Relaxed structures: K2TaNbO6

In K2TaNbO6, one Ta atom in 4 was replaced by Ti, Mo or Ru. All runs used one cell of 40 atoms, in which the atoms and the lattice relaxed.

Ti substituting for Ta in K2TaNbO6 (Fm-3m), 1 in 4, relaxed in PBE (VASP):
{"group": "Pm-3m", "cell": {"a": 8.043}, "sites": [["K", "8g", 0.2529, 0.2529, 0.2529], ["Nb", "1a", 0, 0, 0], ["Nb", "3c", 0, 0.5, 0.5], ["O", "6e", 0, 0, 0.2497], ["O", "6f", 0.2488, 0.5, 0.5], ["O", "12h", 0, 0.2494, 0.5], ["Ta", "3d", 0, 0, 0.5], ["Ti", "1b", 0.5, 0.5, 0.5]]}

Mo substituting for Ta in K2TaNbO6 (Fm-3m), 1 in 4, spin-polarized, relaxed in PBE (VASP):
{"group": "Pm-3m", "cell": {"a": 8.037}, "sites": [["K", "8g", 0.2508, 0.2508, 0.2508], ["Mo", "1b", 0.5, 0.5, 0.5], ["Nb", "1a", 0, 0, 0], ["Nb", "3c", 0, 0.5, 0.5], ["O", "6e", 0, 0, 0.2499], ["O", "6f", 0.2544, 0.5, 0.5], ["O", "12h", 0, 0.2505, 0.5], ["Ta", "3d", 0, 0, 0.5]]}

Ru substituting for Ta in K2TaNbO6 (Fm-3m), 1 in 4, spin-polarized, relaxed in PBE (VASP):
{"group": "Pm-3m", "cell": {"a": 8.03}, "sites": [["K", "8g", 0.2519, 0.2519, 0.2519], ["Nb", "1a", 0, 0, 0], ["Nb", "3c", 0, 0.5, 0.5], ["O", "6e", 0, 0, 0.25], ["O", "6f", 0.2521, 0.5, 0.5], ["O", "12h", 0, 0.2504, 0.5], ["Ru", "1b", 0.5, 0.5, 0.5], ["Ta", "3d", 0, 0, 0.5]]}
